Relaxed structures: HfTi2SiO8

In HfTi2SiO8, every Ti atom was replaced by Ge, Zr or Sn. Each began in the structure of HfTi2SiO8, and the atoms and the lattice relaxed within its symmetry.

HfSn2SiO8 (P2/m), held on the lattice of HfTi2SiO8, relaxed in PBEsol (VASP):
{"group": "P2/m", "cell": {"a": 4.517, "b": 2.963, "c": 9.154, "beta": 90.75}, "sites": [["Hf", "1g", 0.5, 0, 0.5], ["O", "2m", 0.2168, 0, 0.3275], ["O", "2m", 0.2448, 0, 0.8601], ["O", "2n", 0.2751, 0.5, 0.5952], ["O", "2n", 0.3115, 0.5, 0.0776], ["Si", "1d", 0.5, 0, 0], ["Sn", "2n", 0.0055, 0.5, 0.769]]}
